Crystal record: Hf3ZrTi2N6 (Pm)

This crystal was derived from HfTiN2 (P2/m; itself made from TiN by substitution) by replacing 33.3% of the Ti by Zr in an ordered pattern.

Method
PBEsol: plane-wave DFT (VASP), gave the structure
PET-OMat-S: machine-learned potential, relaxed for itself

Computing times, on virtual CPUs of a shared server
Method | k-points | One run
PBEsol (VASP) | 6×11×5 | 3.1 min on 4 CPUs
r2SCAN (VASP) | 6×11×5 | 4.9 min on 6 CPUs
PET-OMat-S | n/a | under 1 s on 1 CPU
One run is the wall time to compute the 12-atom cell from scratch, at fixed geometry with those k-points, plus any analysis of its bands, orbitals and charges, which differs between methods.

The density of states is a broadened average over interpolated bands, and can be 20% or more from the value at the Fermi level itself.

Structure
Monoclinic, Pm (No. 6), with a = 5.409 Å, b = 3.131 Å, c = 7.650 Å, β = 90.1°
N 1a (0.668, 0, 0.660), 1b (0.164, 1/2, 0.659), 1a (0.340, 0, 0.336), 1b (0.508, 1/2, 0.010), 1b (0.827, 1/2, 0.330), 1a (0.993, 0, 0.005)
Zr 1a (0.338, 0, 0.830)
Ti 1b (0.502, 1/2, 0.495), 1a (0.662, 0, 0.173)
Hf 1b (0.829, 1/2, 0.836), 1a (0.997, 0, 0.497), 1b (0.172, 1/2, 0.168)

Properties
Property | PBEsol | PET-OMat-S
Formation energy (eV/atom) | −1.948 | −1.786
Volume per atom (Å³) | 10.80 | 11.13
Bulk modulus (GPa) | n/a | 248
Density of states within 0.4 eV of E_F (states/eV per atom) | 0.35 | n/a

It has no band gap in PBEsol, and the states at the Fermi level are mainly Ti d and Hf d.

Stability
At 0 K, PET-OMat-S finds no imaginary vibration in a supercell of 48 atoms. Its PBEsol energy of mixing from HfTiN2 and HfZrN2 in the P2/m structure is +11 meV/atom.